Computed properties of Ba2RuHgN (P4/mmm)

Ba2RuHgN was derived from Ba2RuZnN (P4/mmm) by replacing Zn by Hg.

How was it computed?
We optimised the atoms and lattice with plane-wave r2SCAN in our DFT code, keeping the symmetry. For comparison we relaxed it with the hybrid HSE06 (our DFT code), PBEsol (our DFT code) and the machine-learned potential SevenNet-0.

Computing times, on virtual CPUs of a shared AMD EPYC server
Method | k-points | One run
r2SCAN (our DFT code) | 7×7×11 | 48 s on 1 CPU
PBEsol (our DFT code) | 7×7×11 | 34 s on 1 CPU
r2SCAN+SOC (our DFT code) | 7×7×11 | 67 s on 1 CPU
HSE06 (our DFT code) | 6×6×9 | 43 s on 4 CPUs
SevenNet-0 | n/a | under 1 s on 1 CPU
One run is the wall time to compute the 5-atom cell from scratch, at fixed geometry with those k-points, plus any analysis of its bands, orbitals and charges, which differs between methods.

HSE06 tends to make a metal's bands too wide and its moments too large, so a GGA is often nearer to measurement. The density of states is a broadened average over interpolated bands, and can be 20% or more from the value at the Fermi level itself.

Where are the atoms?
The crystal is tetragonal (P4/mmm). Its primitive cell in extended XYZ format, in Å:
5
Lattice="5.8135 0 0 0 5.8135 0 0 0 3.8195" pbc="T T T"
N 0 0 1.91
Hg 2.907 2.907 0
Ru 0 0 0
Ba 0 2.907 1.91
Ba 2.907 0 1.91

What does the calculation predict?
Formation energy (eV/atom): r2SCAN gives −0.495, HSE06 gives −0.397, PBEsol gives −0.454, SevenNet-0 gives −0.367
Volume per atom (Å³): r2SCAN gives 25.82, HSE06 gives 25.78, PBEsol gives 24.76, SevenNet-0 gives 28.45
Bulk modulus (GPa): r2SCAN gives 61, HSE06 gives 60, PBEsol gives 64, SevenNet-0 gives 47
Density of states at E_F (states/eV per atom): r2SCAN gives 0.51, HSE06 gives 0.49, PBEsol gives 0.51
Shear modulus (GPa): r2SCAN gives 30, HSE06 gives 30, PBEsol gives 30, SevenNet-0 gives 17
Debye temperature from elasticity (K): r2SCAN gives 222, HSE06 gives 223, PBEsol gives 223, SevenNet-0 gives 174

It has no band gap in r2SCAN. It has none in HSE06 either. GAM in the program VASP disagrees on the formation energy, giving −0.059 eV/atom. Local-orbital LDA in the program SIESTA disagrees on the formation energy, giving −0.645 eV/atom.

What is known of its stability?
At 0 K, PBEsol finds no imaginary vibration at the zone centre.